CrPt4Cu3 (I4/mmm)

The starting structure is a calculated one from the Alexandria database (agm006066558).

We optimised the atoms and lattice with plane-wave PBEsol in VASP, keeping the symmetry. We then ran r2SCAN (VASP) on the result. For comparison we relaxed it with the machine-learned potential MACE-MPA-0.

Computing times, on virtual CPUs of a shared Intel Xeon server
Method | k-points | One run
PBEsol (VASP) | 9×9×9 | not given
r2SCAN (VASP) | 9×9×9 | not given
MACE-MPA-0 | n/a | under 1 s on 1 CPU
PBEsol+DMFT (w2dynamics) | 10×10×10 | 6.6 min on 8 CPUs
One run is the wall time to compute the 8-atom cell from scratch, at fixed geometry with those k-points, plus any analysis of its bands, orbitals and charges, which differs between methods. DMFT's k-points and times are for primitive cells, which can have fewer atoms, and one run covers its bands and all the iterations of its loop.

The density of states is a broadened average over interpolated bands, and can be 20% or more from the value at the Fermi level itself. Bulk CrPt4Cu3 was computed with parallel spins. At its relaxed geometry under PBEsol, one antiparallel start ends about 25 meV per magnetic atom higher, and no other order was tried.

data_CrPt4Cu3
_symmetry_space_group_name_H-M 'I4/mmm'
_symmetry_Int_Tables_number 139
_cell_length_a 3.851
_cell_length_b 3.851
_cell_length_c 14.431
_cell_angle_alpha 90
_cell_angle_beta 90
_cell_angle_gamma 90
loop_
_atom_site_label
_atom_site_fract_x
_atom_site_fract_y
_atom_site_fract_z
Cr1 0 0 0
Cu1 0 0 0.5
Cu2 0 0 0.2511
Pt1 0 0.5 0.1239

At 0 K, MACE-MPA-0 finds no imaginary vibration in a supercell of 32 atoms.

Formation energy (eV/atom): PBEsol gives −0.180, MACE-MPA-0 gives −0.199
Spin moment per atom (μB): PBEsol gives 0.33, r2SCAN gives 0.39
Volume per atom (Å³): PBEsol gives 13.38, MACE-MPA-0 gives 14.02
Bulk modulus (GPa): MACE-MPA-0 gives 184
Density of states at E_F (states/eV per atom): PBEsol gives 0.65, r2SCAN gives 0.55

It has no band gap in PBEsol, and the states at the Fermi level are mainly Pt d, Cr d and Cu d. Dynamical mean-field theory (PBEsol+DMFT in w2dynamics; U = 4.5 eV and J = 0.7 eV on Cr d) describes the paramagnet at 600 K. Such results depend on U and J. The paramagnet is a bad metal, in which d electrons of Cr scatter too strongly to form quasiparticles, so it has no mass enhancement. It has unscreened d moments of up to 3.1 μB.